Relaxed structures: Y2PtAg

In Y2PtAg, every Y atom was replaced by Sc, La or Lu. Each began in the structure of Y2PtAg, and the atoms and the lattice relaxed within its symmetry.

Y2PtAg (P4/mmm), relaxed in PBEsol (our DFT code):
{"group": "P4/mmm", "cell": {"a": 3.518, "c": 7.021}, "sites": [["Ag", "1d", 0.5, 0.5, 0.5], ["Pt", "1c", 0.5, 0.5, 0], ["Y", "2g", 0, 0, 0.2368]]}

Y2PtAg (P4/mmm), relaxed in TM (VASP):
{"group": "P4/mmm", "cell": {"a": 3.53, "c": 7.07}, "sites": [["Ag", "1d", 0.5, 0.5, 0.5], ["Pt", "1c", 0.5, 0.5, 0], ["Y", "2g", 0, 0, 0.2372]]}

Y2PtAg (P4/mmm), relaxed in SCAN (GPAW):
{"group": "P4/mmm", "cell": {"a": 3.528, "c": 7.062}, "sites": [["Ag", "1d", 0.5, 0.5, 0.5], ["Pt", "1c", 0.5, 0.5, 0], ["Y", "2g", 0, 0, 0.2362]]}

Sc2PtAg (P4/mmm), relaxed in TM (VASP):
{"group": "P4/mmm", "cell": {"a": 3.336, "c": 6.655}, "sites": [["Ag", "1d", 0.5, 0.5, 0.5], ["Pt", "1c", 0.5, 0.5, 0], ["Sc", "2g", 0, 0, 0.2381]]}

Sc2PtAg (P4/mmm), relaxed in SCAN (GPAW):
{"group": "P4/mmm", "cell": {"a": 3.329, "c": 6.633}, "sites": [["Ag", "1d", 0.5, 0.5, 0.5], ["Pt", "1c", 0.5, 0.5, 0], ["Sc", "2g", 0, 0, 0.2373]]}

La2PtAg (P4/mmm), unstable to distortion according to a learned potential, relaxed in PBEsol (our DFT code):
{"group": "P4/mmm", "cell": {"a": 3.674, "c": 7.37}, "sites": [["Ag", "1d", 0.5, 0.5, 0.5], ["La", "2g", 0, 0, 0.2312], ["Pt", "1c", 0.5, 0.5, 0]]}

La2PtAg (P4/mmm), unstable to distortion according to a learned potential, relaxed in TM (VASP):
{"group": "P4/mmm", "cell": {"a": 3.689, "c": 7.418}, "sites": [["Ag", "1d", 0.5, 0.5, 0.5], ["La", "2g", 0, 0, 0.2315], ["Pt", "1c", 0.5, 0.5, 0]]}

Lu2PtAg (P4/mmm), relaxed in PBEsol (our DFT code):
{"group": "P4/mmm", "cell": {"a": 3.434, "c": 6.911}, "sites": [["Ag", "1d", 0.5, 0.5, 0.5], ["Lu", "2g", 0, 0, 0.2371], ["Pt", "1c", 0.5, 0.5, 0]]}

Lu2PtAg (P4/mmm), relaxed in SCAN (GPAW):
{"group": "P4/mmm", "cell": {"a": 3.432, "c": 6.881}, "sites": [["Ag", "1d", 0.5, 0.5, 0.5], ["Lu", "2g", 0, 0, 0.2361], ["Pt", "1c", 0.5, 0.5, 0]]}

La2PtAg (P4/mmm), held on the lattice of Y2PtAg, relaxed in r2SCAN (our DFT code):
{"group": "P4/mmm", "cell": {"a": 3.551, "c": 7.112}, "sites": [["Ag", "1d", 0.5, 0.5, 0.5], ["La", "2g", 0, 0, 0.2362], ["Pt", "1c", 0.5, 0.5, 0]]}

La2PtAg (P4/mmm), held on the lattice of Y2PtAg, relaxed in PBEsol (our DFT code):
{"group": "P4/mmm", "cell": {"a": 3.518, "c": 7.022}, "sites": [["Ag", "1d", 0.5, 0.5, 0.5], ["La", "2g", 0, 0, 0.236], ["Pt", "1c", 0.5, 0.5, 0]]}

La2PtAg (P4/mmm), held on the lattice of Y2PtAg, relaxed in TM (VASP):
{"group": "P4/mmm", "cell": {"a": 3.53, "c": 7.07}, "sites": [["Ag", "1d", 0.5, 0.5, 0.5], ["La", "2g", 0, 0, 0.236], ["Pt", "1c", 0.5, 0.5, 0]]}
